Relaxed structures: HgZn2S3

In HgZn2S3, every Hg atom was replaced by Be or Cd. Each began in the structure of HgZn2S3, and the atoms and the lattice relaxed within its symmetry.

HgZn2S3 (Imm2), relaxed in PBEsol (Quantum ESPRESSO):
{"group": "Imm2", "cell": {"a": 3.878, "b": 11.697, "c": 5.556}, "sites": [["Hg", "2a", 0, 0, 0.993], ["S", "2b", 0, 0.5, 0.7873], ["S", "4d", 0, 0.1779, 0.7337], ["Zn", "4d", 0, 0.3305, 0.0011]]}

HgZn2S3 (Imm2), relaxed in LDA (GPAW):
{"group": "Imm2", "cell": {"a": 3.831, "b": 11.568, "c": 5.497}, "sites": [["Hg", "2a", 0, 0, 0.0075], ["S", "2b", 0, 0.5, 0.2108], ["S", "4d", 0, 0.1785, 0.267], ["Zn", "4d", 0, 0.3304, 0.9989]]}

HgZn2S3 (Imm2), relaxed in vdW-DF3-opt2 (Quantum ESPRESSO):
{"group": "Imm2", "cell": {"a": 3.9, "b": 11.776, "c": 5.604}, "sites": [["Hg", "2a", 0, 0, 0.0072], ["S", "2b", 0, 0.5, 0.2107], ["S", "4d", 0, 0.1785, 0.267], ["Zn", "4d", 0, 0.3302, 0.999]]}

BeZn2S3 (Imm2), relaxed in LDA (GPAW):
{"group": "Imm2", "cell": {"a": 3.616, "b": 10.852, "c": 5.146}, "sites": [["Be", "2a", 0, 0, 0.0012], ["S", "2b", 0, 0.5, 0.2814], ["S", "4d", 0, 0.1568, 0.2328], ["Zn", "4d", 0, 0.3365, 0.0009]]}

BeZn2S3 (Imm2), relaxed in vdW-DF3-opt2 (Quantum ESPRESSO):
{"group": "Imm2", "cell": {"a": 3.666, "b": 11.014, "c": 5.232}, "sites": [["Be", "2a", 0, 0, 0.0018], ["S", "2b", 0, 0.5, 0.2835], ["S", "4d", 0, 0.1561, 0.2314], ["Zn", "4d", 0, 0.3368, 0.001]]}

CdZn2S3 (Imm2), relaxed in LDA (GPAW):
{"group": "Imm2", "cell": {"a": 3.823, "b": 11.533, "c": 5.465}, "sites": [["Cd", "2a", 0, 0, 0.0043], ["S", "2b", 0, 0.5, 0.2169], ["S", "4d", 0, 0.1765, 0.2648], ["Zn", "4d", 0, 0.3306, 0.9996]]}

CdZn2S3 (Imm2), relaxed in vdW-DF3-opt2 (Quantum ESPRESSO):
{"group": "Imm2", "cell": {"a": 3.896, "b": 11.753, "c": 5.573}, "sites": [["Cd", "2a", 0, 0, 0.004], ["S", "2b", 0, 0.5, 0.2162], ["S", "4d", 0, 0.1767, 0.2651], ["Zn", "4d", 0, 0.3303, 0.9998]]}
